Relaxed structures: HfRh3

One point defect at a time was put into HfRh3: Rh vacancy; Hf vacancy; H interstitial. The perfect cell has 32 atoms. Its lattice was held, and the atoms relaxed.

A neutral Rh vacancy in HfRh3 (Pm-3m), 32-atom cell, relaxed in PBE (Quantum ESPRESSO):
{"group": "P4/mmm", "cell": {"a": 7.892, "c": 7.892}, "sites": [["Hf", "4j", 0.246, 0.246, 0], ["Hf", "4k", 0.2526, 0.2526, 0.5], ["Rh", "1b", 0, 0, 0.5], ["Rh", "1c", 0.5, 0.5, 0], ["Rh", "1d", 0.5, 0.5, 0.5], ["Rh", "2e", 0, 0.5, 0.5], ["Rh", "2f", 0, 0.5, 0], ["Rh", "8s", 0, 0.2479, 0.2525], ["Rh", "8t", 0.251, 0.5, 0.2477]]}

A neutral Hf vacancy in HfRh3 (Pm-3m), 32-atom cell, relaxed in PBE (Quantum ESPRESSO):
{"group": "Pm-3m", "cell": {"a": 7.892}, "sites": [["Hf", "1b", 0.5, 0.5, 0.5], ["Hf", "3c", 0, 0.5, 0.5], ["Hf", "3d", 0, 0, 0.5], ["Rh", "12i", 0, 0.2448, 0.2448], ["Rh", "12j", 0.2498, 0.2498, 0.5]]}

A neutral H interstitial in HfRh3 (Pm-3m), 32-atom cell, relaxed in PBE (Quantum ESPRESSO):
{"group": "Pm-3m", "cell": {"a": 7.892}, "sites": [["H", "1a", 0, 0, 0], ["Hf", "8g", 0.251, 0.251, 0.251], ["Rh", "6e", 0, 0, 0.2525], ["Rh", "6f", 0.25, 0.5, 0.5], ["Rh", "12h", 0, 0.2501, 0.5]]}
